Relaxed structures: C4H20B4Cl2N2O6

Hydrostatic pressure was applied to C4H20B4Cl2N2O6. The atoms and the lattice relaxed at each pressure.

C4H20B4Cl2N2O6 (P-1), relaxed in r2SCAN+rVV10 (our DFT code):
{"group": "P-1", "cell": {"a": 5.259, "b": 8.504, "c": 8.933, "alpha": 62.09, "beta": 80.32, "gamma": 86.54}, "sites": [["B", "2i", 0.1213, 0.0735, 0.5921], ["B", "2i", 0.182, 0.8682, 0.6008], ["C", "2i", 0.1079, 0.5902, 0.1185], ["C", "2i", 0.3383, 0.5883, 0.3377], ["Cl", "2i", 0.3586, 0.111, 0.1272], ["H", "2i", 0.0146, 0.6778, 0.0093], ["H", "2i", 0.0286, 0.5102, 0.7822], ["H", "2i", 0.0522, 0.7628, 0.2254], ["H", "2i", 0.2093, 0.4799, 0.4336], ["H", "2i", 0.2715, 0.5256, 0.0793], ["H", "2i", 0.3326, 0.7936, 0.0939], ["H", "2i", 0.3417, 0.0611, 0.7562], ["H", "2i", 0.3916, 0.6718, 0.3898], ["H", "2i", 0.4521, 0.789, 0.7476], ["H", "2i", 0.493, 0.4681, 0.7067], ["N", "2i", 0.2036, 0.6977, 0.1896], ["O", "2i", 0.0429, 0.8124, 0.5147], ["O", "2i", 0.2167, 0.1392, 0.6859], ["O", "2i", 0.3531, 0.7479, 0.6881]]}

C4H20B4Cl2N2O6 (P-1), at 1 GPa, relaxed in HSE06+D3 (VASP):
{"group": "P-1", "cell": {"a": 5.043, "b": 8.538, "c": 8.921, "alpha": 62.54, "beta": 79.91, "gamma": 85.61}, "sites": [["B", "2i", 0.1204, 0.0734, 0.5935], ["B", "2i", 0.1851, 0.8682, 0.604], ["C", "2i", 0.1097, 0.5808, 0.1192], ["C", "2i", 0.339, 0.5832, 0.3382], ["Cl", "2i", 0.3492, 0.114, 0.1202], ["H", "2i", 0.0081, 0.6654, 0.0118], ["H", "2i", 0.0268, 0.521, 0.782], ["H", "2i", 0.0405, 0.7548, 0.2245], ["H", "2i", 0.2054, 0.4773, 0.4339], ["H", "2i", 0.2842, 0.5189, 0.078], ["H", "2i", 0.3342, 0.7834, 0.095], ["H", "2i", 0.3476, 0.0608, 0.7586], ["H", "2i", 0.3913, 0.6675, 0.3896], ["H", "2i", 0.4603, 0.788, 0.7559], ["H", "2i", 0.4834, 0.4756, 0.7034], ["N", "2i", 0.2011, 0.6889, 0.19], ["O", "2i", 0.0481, 0.8133, 0.515], ["O", "2i", 0.2201, 0.1394, 0.6861], ["O", "2i", 0.3597, 0.7481, 0.6949]]}

C4H20B4Cl2N2O6 (P-1), at 1 GPa, relaxed in rVV10 (our DFT code):
{"group": "P-1", "cell": {"a": 4.953, "b": 8.561, "c": 8.966, "alpha": 62.05, "beta": 80.82, "gamma": 85.85}, "sites": [["B", "2i", 0.1257, 0.0755, 0.5926], ["B", "2i", 0.1938, 0.8697, 0.6062], ["C", "2i", 0.12, 0.5736, 0.1149], ["C", "2i", 0.3346, 0.5798, 0.3435], ["Cl", "2i", 0.3328, 0.1106, 0.1131], ["H", "2i", 0.0269, 0.5266, 0.7908], ["H", "2i", 0.0273, 0.7493, 0.2199], ["H", "2i", 0.0296, 0.6587, 0.9998], ["H", "2i", 0.203, 0.4675, 0.4337], ["H", "2i", 0.3045, 0.5089, 0.0855], ["H", "2i", 0.3332, 0.7833, 0.0962], ["H", "2i", 0.3605, 0.0662, 0.7578], ["H", "2i", 0.3687, 0.6645, 0.3992], ["H", "2i", 0.4737, 0.4714, 0.6955], ["H", "2i", 0.4768, 0.7898, 0.7608], ["N", "2i", 0.1977, 0.6853, 0.1889], ["O", "2i", 0.0524, 0.8125, 0.5175], ["O", "2i", 0.2297, 0.146, 0.6823], ["O", "2i", 0.3748, 0.7481, 0.6991]]}

C4H20B4Cl2N2O6 (P-1), at 1 GPa, relaxed in r2SCAN+D3(BJ) (our DFT code):
{"group": "P-1", "cell": {"a": 4.983, "b": 8.514, "c": 8.846, "alpha": 61.92, "beta": 80.92, "gamma": 86.19}, "sites": [["B", "2i", 0.1268, 0.0755, 0.5922], ["B", "2i", 0.1929, 0.8695, 0.6047], ["C", "2i", 0.1234, 0.5763, 0.1139], ["C", "2i", 0.3356, 0.584, 0.342], ["Cl", "2i", 0.3334, 0.1108, 0.1153], ["H", "2i", 0.0204, 0.5252, 0.7908], ["H", "2i", 0.0285, 0.7499, 0.2203], ["H", "2i", 0.0342, 0.6601, 0.9978], ["H", "2i", 0.2108, 0.4681, 0.4322], ["H", "2i", 0.3067, 0.5133, 0.0846], ["H", "2i", 0.3287, 0.7879, 0.0948], ["H", "2i", 0.3589, 0.0654, 0.758], ["H", "2i", 0.365, 0.6673, 0.4003], ["H", "2i", 0.4723, 0.4613, 0.7001], ["H", "2i", 0.4764, 0.7909, 0.756], ["N", "2i", 0.1974, 0.6884, 0.1881], ["O", "2i", 0.0483, 0.8122, 0.518], ["O", "2i", 0.2294, 0.1444, 0.6836], ["O", "2i", 0.3745, 0.7492, 0.6952]]}

C4H20B4Cl2N2O6 (P-1), at 1 GPa, relaxed in r2SCAN+rVV10 (our DFT code):
{"group": "P-1", "cell": {"a": 4.946, "b": 8.521, "c": 8.809, "alpha": 61.96, "beta": 80.96, "gamma": 86.41}, "sites": [["B", "2i", 0.129, 0.0758, 0.5923], ["B", "2i", 0.1948, 0.8699, 0.6046], ["C", "2i", 0.1239, 0.5751, 0.113], ["C", "2i", 0.3336, 0.5828, 0.3434], ["Cl", "2i", 0.3287, 0.1106, 0.1135], ["H", "2i", 0.0234, 0.5262, 0.7927], ["H", "2i", 0.0237, 0.7475, 0.221], ["H", "2i", 0.0378, 0.6591, 0.9949], ["H", "2i", 0.2105, 0.4645, 0.4319], ["H", "2i", 0.3096, 0.5117, 0.0857], ["H", "2i", 0.3272, 0.7876, 0.0956], ["H", "2i", 0.3579, 0.6647, 0.4045], ["H", "2i", 0.3629, 0.0663, 0.7587], ["H", "2i", 0.4699, 0.4587, 0.6996], ["H", "2i", 0.481, 0.7914, 0.7561], ["N", "2i", 0.1951, 0.6871, 0.1887], ["O", "2i", 0.0479, 0.8125, 0.5179], ["O", "2i", 0.2334, 0.1452, 0.6835], ["O", "2i", 0.378, 0.7499, 0.6948]]}

C4H20B4Cl2N2O6 (P-1), at 2 GPa, relaxed in HSE06+D3 (VASP):
{"group": "P-1", "cell": {"a": 4.848, "b": 8.528, "c": 8.81, "alpha": 62.44, "beta": 79.93, "gamma": 85.58}, "sites": [["B", "2i", 0.1255, 0.075, 0.5934], ["B", "2i", 0.1932, 0.8693, 0.6058], ["C", "2i", 0.1191, 0.5727, 0.1165], ["C", "2i", 0.3376, 0.5793, 0.3424], ["Cl", "2i", 0.3296, 0.112, 0.1139], ["H", "2i", 0.0209, 0.6558, 0.0039], ["H", "2i", 0.0239, 0.7459, 0.2244], ["H", "2i", 0.0243, 0.5303, 0.7865], ["H", "2i", 0.2085, 0.465, 0.4331], ["H", "2i", 0.3074, 0.512, 0.0806], ["H", "2i", 0.3326, 0.7808, 0.0964], ["H", "2i", 0.362, 0.0644, 0.7594], ["H", "2i", 0.3687, 0.6619, 0.4014], ["H", "2i", 0.465, 0.4678, 0.7005], ["H", "2i", 0.4788, 0.79, 0.7598], ["N", "2i", 0.1968, 0.6829, 0.1907], ["O", "2i", 0.0511, 0.813, 0.5168], ["O", "2i", 0.2317, 0.1434, 0.6842], ["O", "2i", 0.3754, 0.7495, 0.6981]]}

C4H20B4Cl2N2O6 (P-1), at 2 GPa, relaxed in rVV10 (our DFT code):
{"group": "P-1", "cell": {"a": 4.801, "b": 8.551, "c": 8.872, "alpha": 61.87, "beta": 80.73, "gamma": 85.75}, "sites": [["B", "2i", 0.1299, 0.0769, 0.5921], ["B", "2i", 0.2005, 0.8704, 0.6076], ["C", "2i", 0.1249, 0.5683, 0.1135], ["C", "2i", 0.3335, 0.5771, 0.3461], ["Cl", "2i", 0.3175, 0.1088, 0.1082], ["H", "2i", 0.0145, 0.7435, 0.2196], ["H", "2i", 0.028, 0.5324, 0.793], ["H", "2i", 0.0377, 0.6526, 0.9947], ["H", "2i", 0.2047, 0.4601, 0.4343], ["H", "2i", 0.3188, 0.5038, 0.0882], ["H", "2i", 0.3315, 0.7818, 0.0962], ["H", "2i", 0.3554, 0.6606, 0.4057], ["H", "2i", 0.3726, 0.0688, 0.7578], ["H", "2i", 0.462, 0.4672, 0.6937], ["H", "2i", 0.4907, 0.7914, 0.7646], ["N", "2i", 0.1939, 0.6814, 0.189], ["O", "2i", 0.0554, 0.8119, 0.519], ["O", "2i", 0.2393, 0.1492, 0.6802], ["O", "2i", 0.3871, 0.7489, 0.7025]]}

C4H20B4Cl2N2O6 (P-1), at 2 GPa, relaxed in r2SCAN+D3(BJ) (our DFT code):
{"group": "P-1", "cell": {"a": 4.801, "b": 8.517, "c": 8.767, "alpha": 61.74, "beta": 80.82, "gamma": 86.14}, "sites": [["B", "2i", 0.1317, 0.0769, 0.5917], ["B", "2i", 0.2003, 0.8704, 0.6064], ["C", "2i", 0.1277, 0.57, 0.1126], ["C", "2i", 0.3324, 0.58, 0.3454], ["Cl", "2i", 0.317, 0.1097, 0.109], ["H", "2i", 0.0125, 0.7426, 0.2201], ["H", "2i", 0.0248, 0.5313, 0.7941], ["H", "2i", 0.0441, 0.6531, 0.992], ["H", "2i", 0.2102, 0.4593, 0.4324], ["H", "2i", 0.3216, 0.5066, 0.0893], ["H", "2i", 0.3261, 0.785, 0.0957], ["H", "2i", 0.3481, 0.6613, 0.4082], ["H", "2i", 0.3727, 0.0683, 0.7578], ["H", "2i", 0.4613, 0.4576, 0.6971], ["H", "2i", 0.4916, 0.7922, 0.7608], ["N", "2i", 0.1916, 0.6832, 0.1887], ["O", "2i", 0.0517, 0.8122, 0.5194], ["O", "2i", 0.2409, 0.1479, 0.6809], ["O", "2i", 0.3877, 0.7501, 0.6991]]}

C4H20B4Cl2N2O6 (P-1), at 2 GPa, relaxed in r2SCAN+rVV10 (our DFT code):
{"group": "P-1", "cell": {"a": 4.786, "b": 8.525, "c": 8.723, "alpha": 61.79, "beta": 80.73, "gamma": 86.27}, "sites": [["B", "2i", 0.1335, 0.0768, 0.5919], ["B", "2i", 0.2012, 0.8706, 0.6062], ["C", "2i", 0.1268, 0.5695, 0.1126], ["C", "2i", 0.332, 0.5796, 0.3463], ["Cl", "2i", 0.3145, 0.1099, 0.1079], ["H", "2i", 0.0092, 0.741, 0.2218], ["H", "2i", 0.0263, 0.5324, 0.7935], ["H", "2i", 0.0433, 0.6524, 0.9913], ["H", "2i", 0.2121, 0.4572, 0.4327], ["H", "2i", 0.3222, 0.5066, 0.0889], ["H", "2i", 0.324, 0.7852, 0.0961], ["H", "2i", 0.3447, 0.6597, 0.4111], ["H", "2i", 0.3754, 0.0684, 0.7588], ["H", "2i", 0.4591, 0.4548, 0.698], ["H", "2i", 0.4941, 0.7921, 0.7606], ["N", "2i", 0.1897, 0.6825, 0.1896], ["O", "2i", 0.0507, 0.8124, 0.5192], ["O", "2i", 0.2437, 0.1479, 0.6813], ["O", "2i", 0.3893, 0.7503, 0.6986]]}

C4H20B4Cl2N2O6 (P-1), at 3 GPa, relaxed in HSE06+D3 (VASP):
{"group": "P-1", "cell": {"a": 4.721, "b": 8.511, "c": 8.731, "alpha": 62.28, "beta": 79.85, "gamma": 85.58}, "sites": [["B", "2i", 0.1289, 0.0761, 0.5933], ["B", "2i", 0.1992, 0.87, 0.6068], ["C", "2i", 0.1227, 0.568, 0.1154], ["C", "2i", 0.3362, 0.5764, 0.3451], ["Cl", "2i", 0.317, 0.1105, 0.1098], ["H", "2i", 0.0129, 0.7408, 0.2247], ["H", "2i", 0.027, 0.535, 0.7885], ["H", "2i", 0.0285, 0.6508, 0.9991], ["H", "2i", 0.2096, 0.4578, 0.4336], ["H", "2i", 0.3191, 0.5068, 0.0837], ["H", "2i", 0.3313, 0.7793, 0.0969], ["H", "2i", 0.3566, 0.6576, 0.4078], ["H", "2i", 0.3725, 0.0668, 0.7595], ["H", "2i", 0.4553, 0.4646, 0.6987], ["H", "2i", 0.4906, 0.7914, 0.7631], ["N", "2i", 0.1933, 0.6794, 0.1912], ["O", "2i", 0.0544, 0.8127, 0.5175], ["O", "2i", 0.2399, 0.1463, 0.6827], ["O", "2i", 0.386, 0.7502, 0.7007]]}

C4H20B4Cl2N2O6 (P-1), at 3 GPa, relaxed in rVV10 (our DFT code):
{"group": "P-1", "cell": {"a": 4.701, "b": 8.537, "c": 8.776, "alpha": 61.86, "beta": 80.54, "gamma": 85.84}, "sites": [["B", "2i", 0.1336, 0.0773, 0.5923], ["B", "2i", 0.2044, 0.8709, 0.6083], ["C", "2i", 0.1259, 0.5654, 0.1127], ["C", "2i", 0.3322, 0.5746, 0.3484], ["Cl", "2i", 0.3079, 0.1083, 0.1046], ["H", "2i", 0.005, 0.7394, 0.2211], ["H", "2i", 0.0319, 0.5356, 0.7942], ["H", "2i", 0.0416, 0.6495, 0.9913], ["H", "2i", 0.2057, 0.4541, 0.435], ["H", "2i", 0.3258, 0.501, 0.0896], ["H", "2i", 0.3296, 0.7808, 0.0967], ["H", "2i", 0.3462, 0.6565, 0.4116], ["H", "2i", 0.3817, 0.0698, 0.759], ["H", "2i", 0.4549, 0.4642, 0.6933], ["H", "2i", 0.4996, 0.792, 0.7669], ["N", "2i", 0.1901, 0.6787, 0.19], ["O", "2i", 0.0563, 0.8119, 0.5193], ["O", "2i", 0.2472, 0.1505, 0.6798], ["O", "2i", 0.3944, 0.7492, 0.704]]}

C4H20B4Cl2N2O6 (P-1), at 3 GPa, relaxed in r2SCAN+rVV10 (our DFT code):
{"group": "P-1", "cell": {"a": 4.674, "b": 8.517, "c": 8.644, "alpha": 61.78, "beta": 80.46, "gamma": 86.31}, "sites": [["B", "2i", 0.1371, 0.0773, 0.5919], ["B", "2i", 0.2052, 0.871, 0.6069], ["C", "2i", 0.1271, 0.5663, 0.1125], ["C", "2i", 0.3303, 0.5765, 0.3489], ["Cl", "2i", 0.3048, 0.1095, 0.1043], ["H", "2i", 0.001, 0.2633, 0.7761], ["H", "2i", 0.0312, 0.5358, 0.794], ["H", "2i", 0.0462, 0.649, 0.989], ["H", "2i", 0.2116, 0.4517, 0.4338], ["H", "2i", 0.3222, 0.7835, 0.0972], ["H", "2i", 0.3286, 0.5035, 0.0909], ["H", "2i", 0.3371, 0.6549, 0.4167], ["H", "2i", 0.3847, 0.0694, 0.7594], ["H", "2i", 0.4532, 0.4537, 0.6969], ["H", "2i", 0.4976, 0.2074, 0.2364], ["N", "2i", 0.1856, 0.6794, 0.1911], ["O", "2i", 0.0523, 0.8125, 0.5194], ["O", "2i", 0.252, 0.1494, 0.6803], ["O", "2i", 0.3963, 0.7505, 0.7008]]}
